MnAu4Mg3 (I4/mmm)

This crystal was derived from MnAu4Zn3 (I4/mmm) by replacing Zn by Mg.

Structure relaxed by PBEsol in the program VASP. Relaxed separately: the machine-learned potential MACE-MPA-0.

Computing times, on virtual CPUs of a shared Intel Xeon server
Method | k-points | One run
PBEsol (VASP) | 8×8×8 | not given
r2SCAN (VASP) | 8×8×8 | not given
MACE-MPA-0 | n/a | under 1 s on 1 CPU
PBEsol+DMFT (w2dynamics) | 8×8×8 | 5.5 min on 8 CPUs
One run is the wall time to compute the 8-atom cell from scratch, at fixed geometry with those k-points, plus any analysis of its bands, orbitals and charges, which differs between methods. DMFT's k-points and times are for primitive cells, which can have fewer atoms, and one run covers its bands and all the iterations of its loop.

The formation energy's elemental references include antiferromagnetic fcc Mn. The anisotropy is the energy with the spins across an axis, as a mean over such directions, less that with them along it. Here that axis is the crystal's main axis of symmetry. It is the spin-orbit part alone, with no dipolar or shape energy, for a perfectly ordered crystal at 0 K, from the magnetic force theorem on a finer k-mesh than the one listed (in the first method, 14×14×14). In tests on 17 metals, PBEsol gave the measured sign for 16, but came within a factor of two for only 10. Bulk MnAu4Mg3 was computed with parallel spins. At its relaxed geometry under PBEsol, the lower of two antiparallel starts ends within 15 meV per magnetic atom, so the true order is left open.

Formation energy (eV/atom): PBEsol gives −0.441, MACE-MPA-0 gives −0.471
Spin moment per atom (μB): PBEsol gives 0.50
Volume per atom (Å³): PBEsol gives 16.76, MACE-MPA-0 gives 17.64
Magnetocrystalline anisotropy (positive for an easy axis), in meV/atom: PBEsol gives −0.176
Magnetocrystalline anisotropy per volume (positive for an easy axis), in MJ/m³: PBEsol gives −1.68

It has no band gap in PBEsol, and the states at the Fermi level are mainly Mn d, Au d and Au p. Dynamical mean-field theory (PBEsol+DMFT in w2dynamics; U = 6 eV and J = 0.76 eV on Mn d) describes the paramagnet at 600 K. Such results depend on U and J. The paramagnet is a metal whose carriers scatter strongly off the large moments of Mn, so no mass enhancement is given. It has unscreened d moments of up to 3.7 μB.

At 0 K, MACE-MPA-0 finds no imaginary vibration in a supercell of 64 atoms.

Tetragonal, I4/mmm (No. 139), with a = 4.558 Å, c = 12.905 Å
Mn 2a (0, 0, 0)
Mg 2b (0, 0, 1/2), 4e (0, 0, 0.2475)
Au 8g (0, 1/2, 0.1216)